Relaxed structures: MnFeCo3Ni3

One point defect at a time was put into MnFeCo3Ni3: Fe-on-Mn antisite; Co-on-Fe antisite; Fe-on-Co antisite. The perfect cell has 32 atoms. Its lattice was held, and the atoms relaxed.

MnFeCo3Ni3 (R-3m), spin-polarized, relaxed in PBEsol (Quantum ESPRESSO):
{"group": "R-3m", "cell": {"a": 4.927, "c": 12.181}, "sites": [["Co", "9d", 0, 0.5, 0.5], ["Fe", "3b", 0, 0, 0.5], ["Mn", "3a", 0, 0, 0], ["Ni", "9e", 0, 0.5, 0]]}

A neutral Fe-on-Mn antisite in MnFeCo3Ni3 (R-3m), 32-atom cell, spin-polarized, relaxed in PBEsol (Quantum ESPRESSO):
{"group": "R-3m", "cell": {"a": 9.855, "c": 12.181}, "sites": [["Co", "18g", 0, 0.2502, 0.5], ["Co", "18h", 0.0829, 0.1658, 0.1654], ["Fe", "3a", 0, 0, 0], ["Fe", "3b", 0, 0, 0.5], ["Fe", "9d", 0, 0.5, 0.5], ["Mn", "9e", 0, 0.5, 0], ["Ni", "18f", 0, 0.2492, 0], ["Ni", "18h", 0.0834, 0.1668, 0.6671]]}

A neutral Co-on-Fe antisite in MnFeCo3Ni3 (R-3m), 32-atom cell, spin-polarized, relaxed in PBEsol (Quantum ESPRESSO):
{"group": "R-3m", "cell": {"a": 9.855, "c": 12.181}, "sites": [["Co", "3b", 0, 0, 0.5], ["Co", "18g", 0, 0.2482, 0.5], ["Co", "18h", 0.0837, 0.1674, 0.1667], ["Fe", "9d", 0, 0.5, 0.5], ["Mn", "3a", 0, 0, 0], ["Mn", "9e", 0, 0.5, 0], ["Ni", "18f", 0, 0.2504, 0], ["Ni", "18h", 0.0828, 0.1657, 0.6662]]}

A neutral Fe-on-Co antisite in MnFeCo3Ni3 (R-3m), 32-atom cell, spin-polarized, relaxed in PBEsol (Quantum ESPRESSO):
{"group": "C2/m", "cell": {"a": 9.916, "b": 9.855, "c": 6.99, "beta": 90.5}, "sites": [["Co", "2a", 0, 0, 0], ["Co", "4f", 0.25, 0.25, 0.5], ["Co", "8j", 0.125, 0.1248, 0.251], ["Co", "8j", 0.1257, 0.3751, 0.2493], ["Fe", "2b", 0, 0.5, 0], ["Fe", "4g", 0, 0.2475, 0], ["Fe", "4i", 0.2499, 0.5, 0.5007], ["Mn", "4h", 0, 0.2504, 0.5], ["Mn", "4i", 0.2466, 0, 0.0002], ["Ni", "2c", 0, 0, 0.5], ["Ni", "2d", 0, 0.5, 0.5], ["Ni", "4e", 0.25, 0.25, 0], ["Ni", "8j", 0.1248, 0.125, 0.7492], ["Ni", "8j", 0.1252, 0.3747, 0.7504]]}
